Relaxed structures: HfTiNiSi2

In HfTiNiSi2, every Ti atom was replaced by V, Zr or Ta. Each began in the structure of HfTiNiSi2, and the atoms and the lattice relaxed within its symmetry.

HfVNiSi2 (I-4m2), relaxed in PBEsol (VASP):
{"group": "I-4m2", "cell": {"a": 3.737, "c": 10.213}, "sites": [["Hf", "2a", 0, 0, 0], ["Ni", "2c", 0, 0.5, 0.25], ["Si", "4e", 0, 0, 0.3876], ["V", "2d", 0, 0.5, 0.75]]}

HfVNiSi2 (I-4m2), held on the lattice of HfTiNiSi2, spin-polarized, relaxed in PBEsol (VASP):
{"group": "I-4m2", "cell": {"a": 3.776, "c": 10.512}, "sites": [["Hf", "2a", 0, 0, 0], ["Ni", "2c", 0, 0.5, 0.25], ["Si", "4e", 0, 0, 0.3878], ["V", "2d", 0, 0.5, 0.75]]}
